Relaxed structures: Mg2ScAu2Ga2

In Mg2ScAu2Ga2, every Sc atom was replaced by Lu or Hf. Each began in the structure of Mg2ScAu2Ga2, and the atoms and the lattice relaxed within its symmetry.

Mg2ScAu2Ga2 (R-3m), relaxed in PBEsol (GPAW):
{"group": "R-3m", "cell": {"a": 4.443, "c": 22.548}, "sites": [["Au", "6c", 0, 0, 0.2576], ["Ga", "6c", 0, 0, 0.3913], ["Mg", "6c", 0, 0, 0.1325], ["Sc", "3a", 0, 0, 0]]}

Mg2LuAu2Ga2 (R-3m), relaxed in PBEsol (GPAW):
{"group": "R-3m", "cell": {"a": 4.468, "c": 23.08}, "sites": [["Au", "6c", 0, 0, 0.2554], ["Ga", "6c", 0, 0, 0.396], ["Lu", "3a", 0, 0, 0], ["Mg", "6c", 0, 0, 0.1336]]}

Mg2HfAu2Ga2 (R-3m), relaxed in PBEsol (GPAW):
{"group": "R-3m", "cell": {"a": 4.378, "c": 23.333}, "sites": [["Au", "6c", 0, 0, 0.2545], ["Ga", "6c", 0, 0, 0.3912], ["Hf", "3a", 0, 0, 0], ["Mg", "6c", 0, 0, 0.1328]]}

Mg2LuAu2Ga2 (R-3m), held on the lattice of Mg2ScAu2Ga2, relaxed in r2SCAN (VASP):
{"group": "R-3m", "cell": {"a": 4.442, "c": 22.77}, "sites": [["Au", "6c", 0, 0, 0.2541], ["Ga", "6c", 0, 0, 0.3979], ["Lu", "3a", 0, 0, 0], ["Mg", "6c", 0, 0, 0.1337]]}

Mg2LuAu2Ga2 (R-3m), held on the lattice of Mg2ScAu2Ga2, relaxed in PBEsol (GPAW):
{"group": "R-3m", "cell": {"a": 4.443, "c": 22.548}, "sites": [["Au", "6c", 0, 0, 0.256], ["Ga", "6c", 0, 0, 0.3964], ["Lu", "3a", 0, 0, 0], ["Mg", "6c", 0, 0, 0.134]]}
